Relaxed structures: In3Ga2P3As2

Biaxial strain was applied to In3Ga2P3As2 in the (010) plane. Positive strain is tensile. Indices refer to the conventional cell of the ordered crystal (Imm2). On the tetragonal axes of the simpler crystal in which P and As aren't told apart, (010) is of the type {100}. The atoms and the rest of the lattice relaxed, so that the only stress is the imposed one.

In3Ga2P3As2 (Imm2), -1.5% biaxial strain in the (010) plane, relaxed in LDA:
{"group": "Imm2", "cell": {"a": 3.986, "b": 4.09, "c": 28.359}, "sites": [["As", "2b", 0, 0.5, 0.2483], ["As", "2b", 0, 0.5, 0.6539], ["Ga", "2a", 0, 0, 0.2019], ["Ga", "2a", 0, 0, 0.4002], ["In", "2a", 0, 0, 0.5993], ["In", "2a", 0, 0, 0.8048], ["In", "2a", 0, 0, 0.996], ["P", "2b", 0, 0.5, 0.0467], ["P", "2b", 0, 0.5, 0.4431], ["P", "2b", 0, 0.5, 0.8558]]}

In3Ga2P3As2 (Imm2), -0.75% biaxial strain in the (010) plane, relaxed in LDA:
{"group": "Imm2", "cell": {"a": 4.016, "b": 4.068, "c": 28.575}, "sites": [["As", "2b", 0, 0.5, 0.2485], ["As", "2b", 0, 0.5, 0.6541], ["Ga", "2a", 0, 0, 0.2017], ["Ga", "2a", 0, 0, 0.4001], ["In", "2a", 0, 0, 0.599], ["In", "2a", 0, 0, 0.8045], ["In", "2a", 0, 0, 0.9958], ["P", "2b", 0, 0.5, 0.047], ["P", "2b", 0, 0.5, 0.4434], ["P", "2b", 0, 0.5, 0.8559]]}

In3Ga2P3As2 (Imm2), +0.75% biaxial strain in the (010) plane, relaxed in LDA:
{"group": "Imm2", "cell": {"a": 4.027, "b": 4.077, "c": 29.006}, "sites": [["As", "2b", 0, 0.5, 0.251], ["As", "2b", 0, 0.5, 0.8456], ["Ga", "2a", 0, 0, 0.6002], ["Ga", "2a", 0, 0, 0.7987], ["In", "2a", 0, 0, 0.0046], ["In", "2a", 0, 0, 0.196], ["In", "2a", 0, 0, 0.4015], ["P", "2b", 0, 0.5, 0.0561], ["P", "2b", 0, 0.5, 0.4526], ["P", "2b", 0, 0.5, 0.6438]]}

In3Ga2P3As2 (Imm2), +1.5% biaxial strain in the (010) plane, relaxed in LDA:
{"group": "Imm2", "cell": {"a": 4.009, "b": 4.107, "c": 29.222}, "sites": [["As", "2b", 0, 0.5, 0.2509], ["As", "2b", 0, 0.5, 0.8455], ["Ga", "2a", 0, 0, 0.6003], ["Ga", "2a", 0, 0, 0.7988], ["In", "2a", 0, 0, 0.0047], ["In", "2a", 0, 0, 0.1963], ["In", "2a", 0, 0, 0.4017], ["P", "2b", 0, 0.5, 0.0558], ["P", "2b", 0, 0.5, 0.4524], ["P", "2b", 0, 0.5, 0.6436]]}

In3Ga2P3As2 (Imm2), +1.5% biaxial strain in the (010) plane, other dimensions held, relaxed in LDA:
{"group": "Imm2", "cell": {"a": 4.047, "b": 4.107, "c": 29.222}, "sites": [["As", "2b", 0, 0.5, 0.251], ["As", "2b", 0, 0.5, 0.8457], ["Ga", "2a", 0, 0, 0.6002], ["Ga", "2a", 0, 0, 0.7987], ["In", "2a", 0, 0, 0.0046], ["In", "2a", 0, 0, 0.1961], ["In", "2a", 0, 0, 0.4015], ["P", "2b", 0, 0.5, 0.0559], ["P", "2b", 0, 0.5, 0.4526], ["P", "2b", 0, 0.5, 0.6438]]}
